Relaxed structures: YSc2AlN4

In YSc2AlN4, every Sc atom was replaced by Ga or In. Each began in the structure of YSc2AlN4, and the atoms and the lattice relaxed within its symmetry.

YSc2AlN4 (Pmm2), unstable to distortion according to a learned potential, relaxed in r2SCAN (VASP):
{"group": "Pmm2", "cell": {"a": 3.186, "b": 4.575, "c": 6.391}, "sites": [["Al", "1a", 0, 0, 0.7432], ["N", "1b", 0, 0.5, 0.263], ["N", "1b", 0, 0.5, 0.7348], ["N", "1c", 0.5, 0, 0.5172], ["N", "1c", 0.5, 0, 0.9853], ["Sc", "1a", 0, 0, 0.2597], ["Sc", "1d", 0.5, 0.5, 0.504], ["Y", "1d", 0.5, 0.5, 0.9928]]}

YAlIn2N4 (Pmm2), unstable to distortion according to a learned potential, relaxed in r2SCAN (VASP):
{"group": "Pmm2", "cell": {"a": 3.241, "b": 4.651, "c": 6.492}, "sites": [["Al", "1a", 0, 0, 0.7496], ["In", "1a", 0, 0, 0.2575], ["In", "1d", 0.5, 0.5, 0.5093], ["N", "1b", 0, 0.5, 0.259], ["N", "1b", 0, 0.5, 0.7446], ["N", "1c", 0.5, 0, 0.5244], ["N", "1c", 0.5, 0, 0.9623], ["Y", "1d", 0.5, 0.5, 0.9932]]}

YAlIn2N4 (Pmm2), unstable to distortion according to a learned potential, relaxed in PBEsol (Quantum ESPRESSO):
{"group": "Pmm2", "cell": {"a": 3.237, "b": 4.635, "c": 6.463}, "sites": [["Al", "1a", 0, 0, 0.7497], ["In", "1a", 0, 0, 0.2559], ["In", "1d", 0.5, 0.5, 0.5095], ["N", "1b", 0, 0.5, 0.2584], ["N", "1b", 0, 0.5, 0.7461], ["N", "1c", 0.5, 0, 0.5242], ["N", "1c", 0.5, 0, 0.962], ["Y", "1d", 0.5, 0.5, 0.9942]]}

YAlIn2N4 (Pmm2), held on the lattice of YSc2AlN4, relaxed in r2SCAN (VASP):
{"group": "Pmm2", "cell": {"a": 3.187, "b": 4.575, "c": 6.391}, "sites": [["Al", "1a", 0, 0, 0.7478], ["In", "1a", 0, 0, 0.2548], ["In", "1d", 0.5, 0.5, 0.5092], ["N", "1b", 0, 0.5, 0.2597], ["N", "1b", 0, 0.5, 0.7449], ["N", "1c", 0.5, 0, 0.5254], ["N", "1c", 0.5, 0, 0.9639], ["Y", "1d", 0.5, 0.5, 0.9942]]}

YAlIn2N4 (Pmm2), held on the lattice of YSc2AlN4, relaxed in PBEsol (Quantum ESPRESSO):
{"group": "Pmm2", "cell": {"a": 3.168, "b": 4.54, "c": 6.346}, "sites": [["Al", "1a", 0, 0, 0.7479], ["In", "1a", 0, 0, 0.2532], ["In", "1d", 0.5, 0.5, 0.5096], ["N", "1b", 0, 0.5, 0.2595], ["N", "1b", 0, 0.5, 0.7466], ["N", "1c", 0.5, 0, 0.5247], ["N", "1c", 0.5, 0, 0.963], ["Y", "1d", 0.5, 0.5, 0.9956]]}
